Relaxed structures: Cd3S2Te

Shear strain was applied to Cd3S2Te between [010] and [100]. The strain is the decrease of the right angle between them, in hundredths of a radian. Indices refer to the conventional cell of the ordered crystal (C2/m). On the cubic axes of the simpler crystal in which S and Te aren't told apart, [010] is of the type <110> and [100] is of the type <611>. Only the atoms relaxed in the strained cells.

Cd3S2Te (C2/m), unstable to distortion according to a learned potential, relaxed in PBEsol (VASP):
{"group": "C2/m", "cell": {"a": 17.405, "b": 3.914, "c": 8.049, "beta": 102.74}, "sites": [["Cd", "2a", 0, 0, 0], ["Cd", "2c", 0, 0, 0.5], ["Cd", "4i", 0.1525, 0.5, 0.794], ["Cd", "4i", 0.1656, 0.5, 0.3508], ["S", "4i", 0.0024, 0.5, 0.2702], ["S", "4i", 0.1703, 0, 0.5786], ["Te", "4i", 0.1648, 0, 0.0757]]}

Cd3S2Te (C2/m), +0.75% shear strain between [010] and [100], relaxed in PBEsol (VASP):
{"group": "P-1", "cell": {"a": 3.914, "b": 8.049, "c": 8.905, "alpha": 102.42, "beta": 102.26, "gamma": 90.09}, "sites": [["Cd", "1a", 0, 0, 0], ["Cd", "1c", 0, 0.5, 0], ["Cd", "2i", 0.3345, 0.6492, 0.6688], ["Cd", "2i", 0.3477, 0.2059, 0.695], ["S", "2i", 0.1703, 0.5786, 0.3406], ["S", "2i", 0.4972, 0.7299, 0.9952], ["Te", "2i", 0.1644, 0.0757, 0.3296]]}

Cd3S2Te (C2/m), +1.5% shear strain between [010] and [100], relaxed in PBEsol (VASP):
{"group": "P-1", "cell": {"a": 3.914, "b": 8.049, "c": 8.891, "alpha": 102.42, "beta": 101.85, "gamma": 90.19}, "sites": [["Cd", "1a", 0, 0, 0], ["Cd", "1c", 0, 0.5, 0], ["Cd", "2i", 0.3346, 0.6492, 0.6688], ["Cd", "2i", 0.3478, 0.2059, 0.6951], ["S", "2i", 0.1703, 0.5786, 0.3406], ["S", "2i", 0.4968, 0.7298, 0.9952], ["Te", "2i", 0.164, 0.0757, 0.3296]]}

Cd3S2Te (C2/m), +2.25% shear strain between [010] and [100], relaxed in PBEsol (VASP):
{"group": "P-1", "cell": {"a": 3.914, "b": 8.049, "c": 8.877, "alpha": 102.42, "beta": 101.44, "gamma": 90.28}, "sites": [["Cd", "1a", 0, 0, 0], ["Cd", "1c", 0, 0.5, 0], ["Cd", "2i", 0.3347, 0.6492, 0.6688], ["Cd", "2i", 0.3479, 0.2059, 0.6951], ["S", "2i", 0.1704, 0.5786, 0.3407], ["S", "2i", 0.4964, 0.7298, 0.9951], ["Te", "2i", 0.1635, 0.0757, 0.3296]]}
